Relaxed structures: Ba2In2O5

A uniaxial stress strained Ba2In2O5 along [100]. Positive strain is tensile. The atoms and the rest of the lattice relaxed, so that the only stress is the imposed one.

Ba2In2O5 (Ima2), relaxed in PBEsol (VASP):
{"group": "Ima2", "cell": {"a": 16.527, "b": 6.141, "c": 5.959}, "sites": [["Ba", "8c", 0.1086, 0.5175, 0.0188], ["In", "4a", 0, 0, 0.0246], ["In", "4b", 0.25, 0.0644, 0.9935], ["O", "4b", 0.25, 0.1292, 0.6477], ["O", "8c", 0.0092, 0.2448, 0.77], ["O", "8c", 0.1372, 0.5595, 0.5516]]}

Ba2In2O5 (Ima2), -2% uniaxial strain along [100], relaxed in PBEsol (VASP):
{"group": "Ima2", "cell": {"a": 16.197, "b": 6.198, "c": 5.997}, "sites": [["Ba", "8c", 0.1087, 0.0191, 0.4839], ["In", "4a", 0, 0, 0.977], ["In", "4b", 0.25, 0.5656, 0.5061], ["O", "4b", 0.25, 0.6341, 0.8478], ["O", "8c", 0.0107, 0.744, 0.7317], ["O", "8c", 0.1371, 0.0654, 0.9455]]}

Ba2In2O5 (Ima2), -1% uniaxial strain along [100], relaxed in PBEsol (VASP):
{"group": "Ima2", "cell": {"a": 16.362, "b": 6.17, "c": 5.978}, "sites": [["Ba", "8c", 0.1086, 0.0183, 0.4825], ["In", "4a", 0, 0, 0.9762], ["In", "4b", 0.25, 0.565, 0.5063], ["O", "4b", 0.25, 0.6317, 0.8501], ["O", "8c", 0.0099, 0.7444, 0.7308], ["O", "8c", 0.1371, 0.0624, 0.947]]}

Ba2In2O5 (Ima2), +1% uniaxial strain along [100], relaxed in PBEsol (VASP):
{"group": "Ima2", "cell": {"a": 16.693, "b": 6.112, "c": 5.941}, "sites": [["Ba", "8c", 0.1086, 0.5167, 0.02], ["In", "4a", 0, 0, 0.0253], ["In", "4b", 0.25, 0.0639, 0.9933], ["O", "4b", 0.25, 0.1268, 0.6455], ["O", "8c", 0.0085, 0.2452, 0.7709], ["O", "8c", 0.1373, 0.5567, 0.5504]]}

Ba2In2O5 (Ima2), +2% uniaxial strain along [100], relaxed in PBEsol (VASP):
{"group": "Ima2", "cell": {"a": 16.858, "b": 6.084, "c": 5.923}, "sites": [["Ba", "8c", 0.1086, 0.016, 0.4788], ["In", "4a", 0, 0, 0.974], ["In", "4b", 0.25, 0.5636, 0.507], ["O", "4b", 0.25, 0.6243, 0.8568], ["O", "8c", 0.0079, 0.7455, 0.7283], ["O", "8c", 0.1375, 0.054, 0.9507]]}

Ba2In2O5 (Ima2), +2% uniaxial strain along [100], other dimensions held, relaxed in PBEsol (VASP):
{"group": "Ima2", "cell": {"a": 16.858, "b": 6.141, "c": 5.959}, "sites": [["Ba", "8c", 0.1085, 0.5174, 0.021], ["In", "4a", 0, 0, 0.0259], ["In", "4b", 0.25, 0.0651, 0.9926], ["O", "4b", 0.25, 0.1262, 0.6445], ["O", "8c", 0.0079, 0.2456, 0.7717], ["O", "8c", 0.1377, 0.555, 0.5492]]}
